Orthorhombic MgAg2SiSe4 from first principles

This crystal was derived from MgCu2SiSe4 (Pmn21) by replacing Cu by Ag.

The geometry is from r2SCAN (500 eV cutoff) under symmetry constraints. Values from the hybrid HSE06, PBEsol and the machine-learned potential PET-MAD-S 1.6 follow a separate relaxation.

Computing times, on virtual CPUs of a shared AMD EPYC server
Method | k-points | One run
r2SCAN | 4×4×4 | 2.4 min on 2 CPUs
PBEsol | 4×4×4 | 1.8 min on 1 CPU
DD-r2SCANH | 2×2×2 | 98 s on 2 CPUs
HSE06 | 3×3×3 | 77 s on 4 CPUs
PET-MAD-S 1.6 | n/a | under 1 s on 1 CPU
One run is the wall time to compute the 16-atom cell from scratch, at fixed geometry with those k-points, plus any analysis of its bands, orbitals and charges, which differs between methods. One run of DD-r2SCANH leaves out the run for its permittivity. Semilocal runs correct the energies, forces and stresses of HSE06 for a coarse k-mesh, and a single run's time leaves them out.

The HSE06 k-mesh is coarse, which can put its gap about 0.05 eV off.

{"space_group": "Pmn21 (No. 31)", "abc_angstrom": [7.985, 7.334, 6.856], "angles": [90, 90, 90], "sites": [["Mg", "2a", 0, 0.6425, 0.5189], ["Si", "2a", 0, 0.3251, 0.0111], ["Ag", "4b", 0.2607, 0.1805, 0.4914], ["Se", "2a", 0, 0.6107, 0.1404], ["Se", "2a", 0, 0.3281, 0.6786], ["Se", "4b", 0.2333, 0.1675, 0.111]]}

Mg has 4 Se at 2.55 to 2.62 Å; Si has 4 Se at 2.27 to 2.30 Å; Ag has 4 Se at 2.62 to 2.68 Å.

Property | r2SCAN | HSE06 | PBEsol | PET-MAD-S 1.6
Band gap (eV) | 1.40 | 1.93 | 0.83 | n/a
Formation energy (eV/atom) | −0.619 | −0.642 | −0.484 | −0.618
Volume per atom (Å³) | 25.09 | 25.34 | 24.44 | 25.03
Mean static permittivity | 8.4 | n/a | n/a | n/a
Bulk modulus (GPa) | n/a | 48 | 51 | 47
Harmonic-mean electron mass (m_e) | 0.173 | 0.177 | 0.127 | n/a
Harmonic-mean hole mass (m_e) | 0.88 | 0.87 | 0.53 | n/a
Mean electronic permittivity | 6.06 | n/a | n/a | n/a

In r2SCAN the valence edge is mainly Se p and Ag d; the conduction edge is mainly Ag s and Se s.

At 0 K, r2SCAN finds no imaginary vibration at the zone centre.